Relaxed structures: YCr2O6

Films of YCr2O6 were cut with (11-20) or (10-11) faces. Each has the bulk's composition, and bare surfaces. Indices refer to the conventional cell of the ordered crystal (P-31m). The in-plane lattice was held at the bulk's, and all atoms relaxed.

YCr2O6 (P-31m), spin-polarized, relaxed in r2SCAN:
{"group": "P-31m", "cell": {"a": 4.933, "c": 4.802}, "sites": [["Cr", "2d", "1/3", "2/3", 0.5], ["O", "6k", 0, 0.3722, 0.2848], ["Y", "1a", 0, 0, 0]]}

YCr2O6 (P-31m), spin-polarized, relaxed in PBEsol:
{"group": "P-31m", "cell": {"a": 4.907, "c": 4.785}, "sites": [["Cr", "2d", "1/3", "2/3", 0.5], ["O", "6k", 0, 0.3712, 0.2846], ["Y", "1a", 0, 0, 0]]}

The (11-20) surface of YCr2O6 (P-31m), 9.8 Å film, spin-polarized, relaxed in r2SCAN:
36
Lattice="4.8021 0 0 0 8.5431 0 0 0 22.1815" pbc="T T F"
O 0.992 2.615 6.521
O 0.992 5.928 6.521
O 2.793 0 7.144
O 0.513 0 7.205
Cr 1.651 1.449 7.42
Cr 1.651 7.094 7.42
Y 4.373 4.272 7.88
O 3.161 2.326 8.149
O 3.161 6.218 8.149
Y 4.126 0 9.11
O 1.055 1.557 9.078
O 1.274 4.272 9.069
O 1.055 6.987 9.078
Cr 2.273 2.85 9.884
Cr 2.273 5.693 9.884
O 3.473 4.272 9.976
O 3.326 1.447 10.697
O 3.326 7.096 10.697
O 1.476 2.825 11.484
O 1.476 5.718 11.484
O 1.329 0 12.206
Cr 2.529 1.422 12.298
Cr 2.529 7.121 12.298
O 3.528 0 13.112
O 3.748 2.715 13.103
Y 0.676 4.272 13.072
O 3.748 5.828 13.103
O 1.641 1.946 14.032
O 1.641 6.597 14.032
Y 0.429 0 14.302
Cr 3.152 2.823 14.762
Cr 3.152 5.72 14.762
O 2.009 4.272 15.038
O 4.289 4.272 14.977
O 3.81 1.657 15.661
O 3.81 6.887 15.661

The (11-20) surface of YCr2O6 (P-31m), 9.8 Å film, spin-polarized, relaxed in PBEsol:
36
Lattice="4.7854 0 0 0 8.4989 0 0 0 22.1815" pbc="T T F"
O 0.921 2.637 6.57
O 0.921 5.862 6.57
O 0.458 0 7.205
O 2.734 0 7.164
Cr 1.588 1.445 7.446
Cr 1.588 7.054 7.446
Y 4.343 4.249 7.904
O 3.116 2.32 8.157
O 3.116 6.179 8.157
Y 4.06 0 9.102
O 0.999 1.552 9.099
O 1.262 4.249 9.128
O 0.999 6.947 9.099
Cr 2.273 2.825 9.872
Cr 2.273 5.674 9.872
O 3.46 4.249 9.99
O 3.279 1.445 10.661
O 3.279 7.054 10.661
O 1.506 2.804 11.52
O 1.506 5.695 11.52
O 1.325 0 12.191
Cr 2.512 1.425 12.309
Cr 2.512 7.074 12.309
O 3.523 0 13.053
O 3.786 2.697 13.082
Y 0.726 4.249 13.079
O 3.786 5.802 13.082
O 1.669 1.929 14.025
O 1.669 6.57 14.025
Y 0.442 0 14.277
Cr 3.197 2.804 14.736
Cr 3.197 5.695 14.736
O 2.051 4.249 15.017
O 4.327 4.249 14.977
O 3.865 1.612 15.612
O 3.865 6.886 15.612

The (10-11) surface of YCr2O6 (P-31m), 12.7 Å film, spin-polarized, relaxed in r2SCAN:
36
Lattice="6.8839 -0.0022 0 -1.7656 4.6055 0 0 0 24.7191" pbc="T T F"
O 6.415 0.801 6.418
O 1.642 2.274 6.612
O 4.864 2.568 7.103
Cr 0.106 2.207 7.184
O -0.072 3.985 7.338
Y 3.247 1.039 7.751
Cr 4.931 4.126 7.838
O 3.094 4.275 8.305
O 0.213 1.641 8.706
O 2.986 1.956 9.589
O 5.157 3.726 9.562
Cr 3.258 3.787 10.101
O 1.345 4.043 10.438
O 5.161 0.784 10.925
Y -0.38 2.616 11.036
Cr 3.266 1.063 11.275
O 1.374 1.258 11.708
O 3.699 2.895 11.722
O 3.4 0.572 13.011
O -0.69 3.541 12.997
Cr 1.508 0.767 13.444
Y 3.389 3.82 13.683
O -0.387 1.046 13.794
O 1.663 2.393 14.281
Cr -0.25 2.648 14.618
O 0.023 4.48 15.13
O 4.736 2.707 15.157
O 4.561 0.189 16.013
O -0.086 2.161 16.414
Cr 4.962 2.307 16.881
Y 1.527 0.791 16.969
O 3.08 2.45 17.381
Cr 2.902 4.228 17.535
O 5.028 3.866 17.616
O 1.366 4.162 18.107
O 5.243 1.027 18.301

The (10-11) surface of YCr2O6 (P-31m), 12.7 Å film, spin-polarized, relaxed in PBEsol:
36
Lattice="6.8539 0 0 -1.7564 4.5817 0 0 0 24.7191" pbc="T T F"
O 6.335 0.906 6.501
O 1.634 2.415 6.657
O 4.952 2.777 7.134
Cr 0.077 2.351 7.223
O -0.008 4.162 7.569
Y 3.337 1.255 7.706
Cr 5.002 4.361 7.963
O 3.129 4.411 8.391
O 0.193 1.674 8.764
O 2.955 2.021 9.619
O 5.091 3.768 9.687
Cr 3.249 3.824 10.161
O 1.402 4.066 10.484
Y -0.277 2.585 10.939
O 5.1 0.878 10.988
Cr 3.247 1.16 11.28
O 1.411 1.231 11.676
O 3.607 2.939 11.777
O -0.61 3.465 12.942
O 3.343 0.591 13.043
Cr 1.507 0.663 13.439
O -0.346 0.944 13.732
Y 3.275 3.819 13.78
O 1.596 2.338 14.236
Cr -0.252 2.58 14.558
O 4.76 2.637 15.032
O 0.043 4.383 15.1
O 4.56 0.148 15.955
O -0.132 1.993 16.328
Cr 4.849 2.043 16.756
Y 1.417 0.567 17.013
O 3.006 2.242 17.15
Cr 2.92 4.053 17.496
O 4.899 3.627 17.585
O 1.364 3.989 18.062
O 5.273 0.917 18.218
